Magnetic moments of Fe3Rh20B6 (Fm-3m)

The starting structure is that of Mn3Co20B6 (Fm-3m), with Mn replaced by Fe, and Co replaced by Rh.

Method
VASP relaxed the atoms and the lattice in PBE, with PBE PAW potentials (B, Fe_pv, Rh_pv), a 520 eV cutoff, Gaussian smearing of 0.1 eV and 4×4×4 k-points along the computed cell's own vectors. The spins are collinear and spin–orbit coupling is left out, so no moment has an orbital part. An atom's moment is the part within a sphere round it, so the atoms' moments needn't add up to the cell's. In a test, such moments on V to Ni lay typically 0.2 to 0.4 μB from measured ordered moments. In a test, a search of spin orders like the one below ended with antiparallel spins for three in four known antiferromagnets, and with parallel ones for seven in eight ferromagnets.

Computing times, on virtual CPUs of a shared Intel Xeon server
Method | k-points | Work | Runs | Total CPU time
PBE (VASP) | 4×4×4 | 1 cell of 29 atoms, relaxed | 4 | 4.4 h
A total includes any relaxation, mostly from another method's geometry, and further runs for band edges, spin states, other properties or references, whose cells and meshes can differ.

The PBE formation energy is against the pure elements, each relaxed by the same method, and has no fitted corrections. In a test on known compounds, such values lay typically 0.05 eV per atom from measured enthalpies, and over 0.18 in one case of ten. It doesn't show whether the crystal is stable against other compounds.

Results
Net spin moment of the 29-atom cell: PBE gives 10.69 μB
Formation energy: PBE gives −0.181 eV/atom
Volume: PBE gives 12.43 Å³ per atom

In PBE the state given has parallel spins, and no gap or one of under 0.1 eV. Its spins started with sizes of 3 μB on Fe. The crystal was first relaxed from a start with parallel spins, and two other patterns of signs were then tried at that geometry. The first state is the one given. The nearest other had antiparallel spins that don't cancel, with a net moment of 8.75 μB for this cell, and lay 37 meV per atom of Fe above it. An order that wasn't tried may lie lower. The relaxation kept the symmetry of the atoms and their starting spins. Any distortions of under 0.02 Å were then averaged out.

Structure
The crystal is cubic, Fm-3m (No. 225), with a = 11.298 Å. These and the sites are of the conventional cell, and the computed one has 29 atoms.

Element | Site | Position | Spin moment in PBE (μB)
B | 24e | 0, 0, 0.2797 | −0.02
Fe | 4a | 0, 0, 0 | 2.69
Fe | 8c | 1/4, 1/4, 1/4 | 3.31
Rh | 32f | 0.1202, 0.1202, 0.3798 | 0.17
Rh | 48h | 0, 0.1666, 0.1666 | 0.02